Relaxed structures: MgLaY

Films of MgLaY with (100) faces were cut to different thicknesses. Each has the bulk's composition, and bare surfaces. The in-plane lattice was held at the bulk's, and all atoms relaxed.

The (100) surface of MgLaY (I4mm), 3.7 Å film, relaxed in r2SCAN:
6
Lattice="12.8614 0 0 0 3.8488 0 0 0 14.8713" pbc="T T F"
Mg 10.441 1.924 6.295
Y 2.638 1.924 6.41
La 6.5 1.924 6.816
La 0.07 0 8.055
Y 9.068 0 8.461
Mg 4.01 0 8.577

The (100) surface of MgLaY (I4mm), 3.7 Å film, relaxed in PBEsol:
6
Lattice="12.8315 0 0 0 3.7424 0 0 0 14.8713" pbc="T T F"
Mg 10.454 1.871 6.221
Y 2.629 1.871 6.484
La 6.45 1.871 6.83
La 0.034 0 8.041
Y 9.045 0 8.387
Mg 4.038 0 8.651

The (100) surface of MgLaY (I4mm), 5.6 Å film, relaxed in r2SCAN:
9
Lattice="12.8614 0 0 0 3.8488 0 0 0 16.7426" pbc="T T F"
Mg 10.61 1.924 6.334
La 6.476 1.924 6.522
Y 2.448 1.924 6.65
Mg 4.398 0 8.371
Y 8.9 0 8.371
La 12.803 0 8.371
Y 2.448 1.924 10.093
La 6.476 1.924 10.22
Mg 10.61 1.924 10.409

The (100) surface of MgLaY (I4mm), 5.6 Å film, relaxed in PBEsol:
9
Lattice="12.8315 0 0 0 3.7424 0 0 0 16.7426" pbc="T T F"
Mg 10.608 1.871 6.383
La 6.462 1.871 6.554
Y 2.418 1.871 6.677
Mg 4.393 0 8.371
Y 8.846 0 8.371
La 12.803 0 8.371
Y 2.418 1.871 10.066
La 6.462 1.871 10.189
Mg 10.608 1.871 10.36

The (100) surface of MgLaY (I4mm), 7.5 Å film, relaxed in r2SCAN:
12
Lattice="12.8614 0 0 0 3.8488 0 0 0 18.614" pbc="T T F"
Mg 10.26 1.924 6.427
Y 2.719 1.924 6.534
La 6.459 1.924 6.565
La 0.035 0 8.177
Mg 4.468 0 8.433
Y 8.786 0 8.588
Y 2.355 1.924 10.026
Mg 10.899 1.924 10.181
La 6.466 1.924 10.437
La 0.028 0 12.049
Y 9.15 0 12.08
Mg 3.829 0 12.187

The (100) surface of MgLaY (I4mm), 7.5 Å film, relaxed in PBEsol:
12
Lattice="12.8315 0 0 0 3.7424 0 0 0 18.614" pbc="T T F"
Mg 10.158 1.871 6.495
Y 2.838 1.871 6.622
La 6.416 1.871 6.715
La 0.079 0 8.024
Mg 4.504 0 8.632
Y 8.655 0 8.639
Y 2.24 1.871 9.975
Mg 10.92 1.871 9.982
La 6.495 1.871 10.59
La 0.001 0 11.899
Y 9.254 0 11.992
Mg 3.742 0 12.119

The (100) surface of MgLaY (I4mm), 9.4 Å film, relaxed in r2SCAN:
15
Lattice="12.8614 0 0 0 3.8488 0 0 0 20.4853" pbc="T T F"
Mg 10.446 1.924 6.19
Y 2.631 1.924 6.648
La 6.367 1.924 6.622
La 12.787 0 8.173
Y 8.968 0 8.346
Mg 4.334 0 8.558
Y 2.204 1.924 10.243
La 6.643 1.924 10.243
Mg 10.845 1.924 10.243
Mg 4.334 0 11.927
Y 8.968 0 12.139
La 12.787 0 12.312
Y 2.631 1.924 13.837
La 6.367 1.924 13.863
Mg 10.446 1.924 14.295

The (100) surface of MgLaY (I4mm), 9.4 Å film, relaxed in PBEsol:
15
Lattice="12.8315 0 0 0 3.7424 0 0 0 20.4853" pbc="T T F"
Mg 10.455 1.871 6.233
Y 2.604 1.871 6.746
La 6.357 1.871 6.719
La 12.746 0 8.168
Y 8.947 0 8.379
Mg 4.327 0 8.632
Y 2.102 1.871 10.243
La 6.663 1.871 10.243
Mg 10.861 1.871 10.243
Mg 4.327 0 11.853
Y 8.947 0 12.106
La 12.746 0 12.318
Y 2.604 1.871 13.74
La 6.357 1.871 13.767
Mg 10.455 1.871 14.252
